Crystal record: CsRbV2As4 (F-43m)

CsRbV2As4 was modelled from RbVN2 (I-42d) by replacing 50% of the Rb by Cs in an ordered pattern, then replacing N by As.

How was it computed?
Our DFT code relaxed the cell in r2SCAN, with our DFT code's soft PAW datasets, plane waves to 500 eV, Gaussian smearing of 0.1 eV. A copy was also relaxed with the hybrid HSE06 (our DFT code) and PBEsol (our DFT code).

Computing times, on virtual CPUs of a shared Intel Xeon server
Method | k-points | One run
r2SCAN (our DFT code) | 9×9×9 | 3.6 min on 1 CPU
PBEsol (our DFT code) | 9×9×9 | 2 min on 1 CPU
LAK (VASP) | 9×9×9 | not given
TM (VASP) | 9×9×9 | not given
HSE12s (our DFT code) | 9×9×9 | 2.2 min on 16 CPUs
HSE06 (our DFT code) | 9×9×9 | 2.3 min on 16 CPUs
PBEsol+DMFT (w2dynamics) | 6×6×6 | not given
One run is the wall time to compute the 8-atom cell from scratch, at fixed geometry with those k-points, plus any analysis of its bands, orbitals and charges, which differs between methods. DMFT's k-points and times are for primitive cells, which can have fewer atoms, and one run covers its bands and all the iterations of its loop.

A machine-learned potential finds that this structure, once disturbed, distorts and gains at least 26 meV per atom. HSE06 tends to make a metal's bands too wide and its moments too large, so a GGA is often nearer to measurement. The density of states is a broadened average over interpolated bands, and can be 20% or more from the value at the Fermi level itself.

What does the calculation predict?
Formation energy (eV/atom): r2SCAN gives −0.379, HSE06 gives −0.296, PBEsol gives −0.184
Volume per atom (Å³): r2SCAN gives 36.02, HSE06 gives 35.62, PBEsol gives 35.56
Density of states at E_F (states/eV per atom): r2SCAN gives 0.52, HSE06 gives 0.43, PBEsol gives 0.58
Highest phonon at Γ (cm⁻¹): r2SCAN gives 342, PBEsol gives 359

It has no band gap in r2SCAN, and the states at the Fermi level are mainly V d. It has none in HSE12s or HSE06 either. Dynamical mean-field theory (PBEsol+DMFT in w2dynamics; U = 4.9 eV and J = 0.64 eV on V d; a static U of 2 eV on As p) describes the paramagnet at 600 K. Such results depend on U and J, and some true Mott insulators stay metals. The paramagnet is a Fermi liquid. It has a mass enhancement of 1.3 and no large unscreened d moment.

What is known of its stability?
At 0 K, r2SCAN finds a vibration that is very soft or unstable.

Where are the atoms?
The crystal is cubic (F-43m). Its primitive cell in extended XYZ format, in Å:
8
Lattice="3.707 5.2425 -3.707 -3.707 5.2425 3.707 3.707 -5.2425 3.707" pbc="T T T"
As 0 3.932 1.854
As 1.853 1.311 3.707
As 3.707 -1.311 1.853
As 1.854 6.554 0
V 0 2.621 3.707
V 0 5.243 0
Cs 3.707 2.621 0
Rb 0 0 0